Orthorhombic TiVGe from first principles

The starting structure is that of ZrCrSi (Pnma), with Cr replaced by V, Si replaced by Ge, and Zr replaced by Ti.

Method
VASP relaxed the atoms and the lattice in PBE, with PBE PAW potentials (Ti_pv, V_pv, Ge_d), a 520 eV cutoff, Gaussian smearing of 0.1 eV and 4×8×3 k-points along the computed cell's own vectors. The spins are collinear and spin–orbit coupling is left out, so no moment has an orbital part. An atom's moment is the part within a sphere round it, so the atoms' moments needn't add up to the cell's.

Computing times, on virtual CPUs of a shared Intel Xeon server
Method | k-points | Work | Runs | Total CPU time
PBE (VASP) | 4×8×3 | 1 cell of 12 atoms, relaxed | 5 | 4.2 h
A total includes any relaxation, mostly from another method's geometry, and further runs for band edges, spin states, other properties or references, whose cells and meshes can differ.

The PBE formation energy is against the pure elements, each relaxed by the same method, and has no fitted corrections. In a test on known compounds, such values lay typically 0.05 eV per atom from measured enthalpies, and over 0.18 in one case of ten. It doesn't show whether the crystal is stable against other compounds.

Structure
The crystal is orthorhombic (Pnma). Its 12-atom cell in POSCAR format:
TiVGe
1.0
6.6642 0 0
0 3.3857 0
0 0 8.0667
Ti V Ge
4 4 4
Direct
0.0572 0.25 0.3346
0.5572 0.25 0.1654
0.9428 0.75 0.6654
0.4428 0.75 0.8346
0.1222 0.25 0.9397
0.6222 0.25 0.5603
0.8778 0.75 0.0603
0.3778 0.75 0.4397
0.2432 0.25 0.6398
0.7432 0.25 0.8602
0.7568 0.75 0.3602
0.2568 0.75 0.1398

Spin moments in μB, in the same order of atoms:
PBE: 0.00 0.00 0.00 0.00 0.00 0.00 0.00 0.00 0.00 0.00 0.00 0.00

Results
Net spin moment of the 12-atom cell: PBE gives 0.00 μB
Formation energy: PBE gives −0.552 eV/atom
Volume: PBE gives 15.17 Å³ per atom

In PBE the state given has no atom with a moment of 0.1 μB or more, and no gap or one of under 0.1 eV. Its spins started with sizes of 2.5 μB on V. The crystal was first relaxed from a start with parallel spins, and two other patterns of signs were then tried at that geometry. Both ended with much the same moments as the first. An order that wasn't tried may lie lower. The relaxation kept the symmetry of the atoms and their starting spins. Any distortions of under 0.02 Å were then averaged out.